Relaxed structures: MgLaCuZn

One point defect at a time was put into MgLaCuZn: Mg vacancy; Cu-on-Mg antisite; Zn-on-Mg antisite. The perfect cell has 32 atoms. Its lattice was held, and the atoms relaxed.

MgLaCuZn (F-43m), relaxed in PBEsol:
{"group": "F-43m", "cell": {"a": 6.881}, "sites": [["Cu", "4d", 0.25, 0.25, 0.75], ["La", "4a", 0, 0, 0], ["Mg", "4b", 0, 0, 0.5], ["Zn", "4c", 0.25, 0.25, 0.25]]}

MgLaCuZn (F-43m), relaxed in r2SCAN+rVV10+SOC:
{"group": "F-43m", "cell": {"a": 6.927}, "sites": [["Cu", "4d", 0.25, 0.25, 0.75], ["La", "4a", 0, 0, 0], ["Mg", "4b", 0, 0, 0.5], ["Zn", "4c", 0.25, 0.25, 0.25]]}

A neutral Mg vacancy in MgLaCuZn (F-43m), 32-atom cell, relaxed in r2SCAN:
{"group": "F-43m", "cell": {"a": 13.923}, "sites": [["Cu", "16e", 0.1176, 0.1176, 0.6176], ["Cu", "16e", 0.1273, 0.1273, 0.1273], ["La", "4a", 0, 0, 0], ["La", "4b", 0, 0, 0.5], ["La", "24g", 0.0035, 0.25, 0.75], ["Mg", "4c", 0.25, 0.25, 0.25], ["Mg", "24f", 0, 0, 0.2504], ["Zn", "16e", 0.1206, 0.1206, 0.8794], ["Zn", "16e", 0.1275, 0.1275, 0.3725]]}

A neutral Mg vacancy in MgLaCuZn (F-43m), 32-atom cell, relaxed in PBEsol:
{"group": "F-43m", "cell": {"a": 13.763}, "sites": [["Cu", "16e", 0.1187, 0.1187, 0.6187], ["Cu", "16e", 0.1272, 0.1272, 0.1272], ["La", "4a", 0, 0, 0], ["La", "4b", 0, 0, 0.5], ["La", "24g", 0.0032, 0.25, 0.75], ["Mg", "4c", 0.25, 0.25, 0.25], ["Mg", "24f", 0, 0, 0.2504], ["Zn", "16e", 0.1215, 0.1215, 0.8785], ["Zn", "16e", 0.1274, 0.1274, 0.3726]]}

A neutral Mg vacancy in MgLaCuZn (F-43m), 32-atom cell, relaxed in r2SCAN+rVV10+SOC:
{"group": "F-43m", "cell": {"a": 13.854}, "sites": [["Cu", "16e", 0.1178, 0.1178, 0.6178], ["Cu", "16e", 0.1274, 0.1274, 0.1274], ["La", "4a", 0, 0, 0], ["La", "4b", 0, 0, 0.5], ["La", "24g", 0.0037, 0.25, 0.75], ["Mg", "4c", 0.25, 0.25, 0.25], ["Mg", "24f", 0, 0, 0.2504], ["Zn", "16e", 0.1208, 0.1208, 0.8792], ["Zn", "16e", 0.1276, 0.1276, 0.3724]]}

A neutral Cu-on-Mg antisite in MgLaCuZn (F-43m), 32-atom cell, relaxed in r2SCAN:
{"group": "F-43m", "cell": {"a": 13.923}, "sites": [["Cu", "4d", 0.25, 0.25, 0.75], ["Cu", "16e", 0.1265, 0.1265, 0.1265], ["Cu", "16e", 0.1269, 0.1269, 0.6269], ["La", "4a", 0, 0, 0], ["La", "4b", 0, 0, 0.5], ["La", "24g", 0.0017, 0.25, 0.75], ["Mg", "4c", 0.25, 0.25, 0.25], ["Mg", "24f", 0, 0, 0.25], ["Zn", "16e", 0.1261, 0.1261, 0.3739], ["Zn", "16e", 0.1278, 0.1278, 0.8722]]}

A neutral Cu-on-Mg antisite in MgLaCuZn (F-43m), 32-atom cell, relaxed in PBEsol:
{"group": "F-43m", "cell": {"a": 13.763}, "sites": [["Cu", "4d", 0.25, 0.25, 0.75], ["Cu", "16e", 0.1263, 0.1263, 0.1263], ["Cu", "16e", 0.1283, 0.1283, 0.6283], ["La", "4a", 0, 0, 0], ["La", "4b", 0, 0, 0.5], ["La", "24g", 0.001, 0.25, 0.75], ["Mg", "4c", 0.25, 0.25, 0.25], ["Mg", "24f", 0, 0, 0.2498], ["Zn", "16e", 0.1259, 0.1259, 0.3741], ["Zn", "16e", 0.1291, 0.1291, 0.8709]]}

A neutral Cu-on-Mg antisite in MgLaCuZn (F-43m), 32-atom cell, relaxed in r2SCAN+rVV10+SOC:
{"group": "F-43m", "cell": {"a": 13.854}, "sites": [["Cu", "4d", 0.25, 0.25, 0.75], ["Cu", "16e", 0.1265, 0.1265, 0.1265], ["Cu", "16e", 0.1276, 0.1276, 0.6276], ["La", "4a", 0, 0, 0], ["La", "4b", 0, 0, 0.5], ["La", "24g", 0.0014, 0.25, 0.75], ["Mg", "4c", 0.25, 0.25, 0.25], ["Mg", "24f", 0, 0, 0.2499], ["Zn", "16e", 0.1261, 0.1261, 0.3739], ["Zn", "16e", 0.1284, 0.1284, 0.8716]]}

A neutral Zn-on-Mg antisite in MgLaCuZn (F-43m), 32-atom cell, relaxed in r2SCAN:
{"group": "F-43m", "cell": {"a": 13.923}, "sites": [["Cu", "16e", 0.126, 0.126, 0.626], ["Cu", "16e", 0.1266, 0.1266, 0.1266], ["La", "4a", 0, 0, 0], ["La", "4b", 0, 0, 0.5], ["La", "24g", 0.0024, 0.25, 0.75], ["Mg", "4c", 0.25, 0.25, 0.25], ["Mg", "24f", 0, 0, 0.2501], ["Zn", "4d", 0.25, 0.25, 0.75], ["Zn", "16e", 0.126, 0.126, 0.874], ["Zn", "16e", 0.1261, 0.1261, 0.3739]]}

A neutral Zn-on-Mg antisite in MgLaCuZn (F-43m), 32-atom cell, relaxed in PBEsol:
{"group": "F-43m", "cell": {"a": 13.763}, "sites": [["Cu", "16e", 0.1264, 0.1264, 0.1264], ["Cu", "16e", 0.1265, 0.1265, 0.6265], ["La", "4a", 0, 0, 0], ["La", "4b", 0, 0, 0.5], ["La", "24g", 0.0021, 0.25, 0.75], ["Mg", "4c", 0.25, 0.25, 0.25], ["Mg", "24f", 0, 0, 0.2501], ["Zn", "4d", 0.25, 0.25, 0.75], ["Zn", "16e", 0.126, 0.126, 0.374], ["Zn", "16e", 0.1264, 0.1264, 0.8736]]}

A neutral Zn-on-Mg antisite in MgLaCuZn (F-43m), 32-atom cell, relaxed in r2SCAN+rVV10+SOC:
{"group": "F-43m", "cell": {"a": 13.854}, "sites": [["Cu", "16e", 0.1264, 0.1264, 0.6264], ["Cu", "16e", 0.1265, 0.1265, 0.1265], ["La", "4a", 0, 0, 0], ["La", "4b", 0, 0, 0.5], ["La", "24g", 0.0022, 0.25, 0.75], ["Mg", "4c", 0.25, 0.25, 0.25], ["Mg", "24f", 0, 0, 0.2501], ["Zn", "4d", 0.25, 0.25, 0.75], ["Zn", "16e", 0.1261, 0.1261, 0.3739], ["Zn", "16e", 0.1262, 0.1262, 0.8738]]}
